Relaxed structures: BaRhIrSn2

In BaRhIrSn2, a fraction x of the Ir atoms was replaced by Cu. Every composition used one cell of 15 atoms with 3 of these sites, and the atoms and the lattice relaxed.

BaRhIrSn2 (F222), relaxed in r2SCAN:
{"group": "F222", "cell": {"a": 6.34, "b": 6.341, "c": 12.039}, "sites": [["Ba", "4a", 0, 0, 0], ["Ir", "4c", 0.25, 0.25, 0.25], ["Rh", "4d", 0.25, 0.25, 0.75], ["Sn", "8g", 0, 0, 0.3618]]}

BaRhIrSn2 (started in F222), relaxed in PBEsol (doubtful: it relaxed to a cell whose proportions differ from the given one's by over 8%):
{"group": "I-4m2", "cell": {"a": 4.443, "c": 11.824}, "sites": [["Ba", "2a", 0, 0, 0], ["Ir", "2d", 0, 0.5, 0.75], ["Rh", "2c", 0, 0.5, 0.25], ["Sn", "4e", 0, 0, 0.3652]]}

Ba3Rh3CuIr2Sn6 (F222), relaxed in PBEsol (doubtful: it relaxed to a cell whose proportions differ from the given one's by over 8%):
{"group": "F222", "cell": {"a": 6.293, "b": 11.332, "c": 19.796}, "sites": [["Ba", "4b", 0, 0, 0.5], ["Ba", "8g", 0, 0, 0.166], ["Cu", "4d", 0.25, 0.25, 0.75], ["Ir", "8h", 0.25, 0.25, 0.0856], ["Rh", "4c", 0.25, 0.25, 0.25], ["Rh", "8h", 0.25, 0.25, 0.5805], ["Sn", "8f", 0, 0.138, 0], ["Sn", "16k", 0.0068, 0.1403, 0.6674]]}

Ba3Rh3Cu2IrSn6 (F222), unstable to distortion according to a learned potential, relaxed in PBEsol (doubtful: it relaxed to a cell whose proportions differ from the given one's by over 8%):
{"group": "F222", "cell": {"a": 6.372, "b": 11.272, "c": 19.661}, "sites": [["Ba", "4a", 0, 0, 0], ["Ba", "8g", 0, 0, 0.3309], ["Cu", "8h", 0.25, 0.25, 0.5775], ["Ir", "4c", 0.25, 0.25, 0.25], ["Rh", "4d", 0.25, 0.25, 0.75], ["Rh", "8h", 0.25, 0.25, 0.0833], ["Sn", "8f", 0, 0.1355, 0.5], ["Sn", "16k", 0.0052, 0.1417, 0.8356]]}

BaRhCuSn2 (F222), relaxed in r2SCAN:
{"group": "F222", "cell": {"a": 6.595, "b": 6.602, "c": 11.23}, "sites": [["Ba", "4a", 0, 0, 0], ["Cu", "4c", 0.25, 0.25, 0.25], ["Rh", "4d", 0.25, 0.25, 0.75], ["Sn", "8g", 0, 0, 0.3565]]}

BaRhCuSn2 (F222), relaxed in PBEsol (doubtful: it relaxed to a cell whose proportions differ from the given one's by over 8%):
{"group": "F222", "cell": {"a": 6.54, "b": 6.55, "c": 11.022}, "sites": [["Ba", "4a", 0, 0, 0], ["Cu", "4c", 0.25, 0.25, 0.25], ["Rh", "4d", 0.25, 0.25, 0.75], ["Sn", "8g", 0, 0, 0.3589]]}
